Relaxed structures: Y3ZnN

Superlattices of Y3ZnN and Y3CdN were built with (110) interfaces. Each has n planes of Zn and then n of Cd, and n was varied. Indices refer to the conventional cell of the ordered crystal (P4/mmm). Each stands free: its atoms and lattice relaxed, so the two kinds of layer share one in-plane lattice. The two pure crystals are given unstrained, in the same structure.

Y3ZnN (P4/mmm), relaxed in r2SCAN (VASP):
{"group": "P4/mmm", "cell": {"a": 3.52, "c": 8.458}, "sites": [["N", "1c", 0.5, 0.5, 0], ["Y", "1a", 0, 0, 0], ["Y", "2h", 0.5, 0.5, 0.2901], ["Zn", "1b", 0, 0, 0.5]]}

Y6ZnCdN2 (P4/mmm), 1 + 1 superlattice, relaxed in PBEsol (VASP):
{"group": "P4/mmm", "cell": {"a": 4.986, "c": 8.413}, "sites": [["Cd", "1b", 0, 0, 0.5], ["N", "2f", 0, 0.5, 0], ["Y", "1a", 0, 0, 0], ["Y", "1c", 0.5, 0.5, 0], ["Y", "4i", 0, 0.5, 0.277], ["Zn", "1d", 0.5, 0.5, 0.5]]}

Y6ZnCdN2 (Pmma), 2 + 2 superlattice, relaxed in PBEsol (VASP):
{"group": "Pmma", "cell": {"a": 4.985, "b": 8.406, "c": 9.966}, "sites": [["Cd", "2f", 0.25, 0.5, 0.3774], ["N", "2e", 0.25, 0, 0.1235], ["N", "2e", 0.25, 0, 0.6269], ["Y", "2e", 0.25, 0, 0.3727], ["Y", "2e", 0.25, 0, 0.8776], ["Y", "4k", 0.25, 0.2736, 0.63], ["Y", "4k", 0.25, 0.2821, 0.1204], ["Zn", "2f", 0.25, 0.5, 0.8739]]}

Y3CdN (P4/mmm), relaxed in PBEsol (VASP):
{"group": "P4/mmm", "cell": {"a": 3.55, "c": 8.558}, "sites": [["Cd", "1b", 0, 0, 0.5], ["N", "1c", 0.5, 0.5, 0], ["Y", "1a", 0, 0, 0], ["Y", "2h", 0.5, 0.5, 0.2694]]}
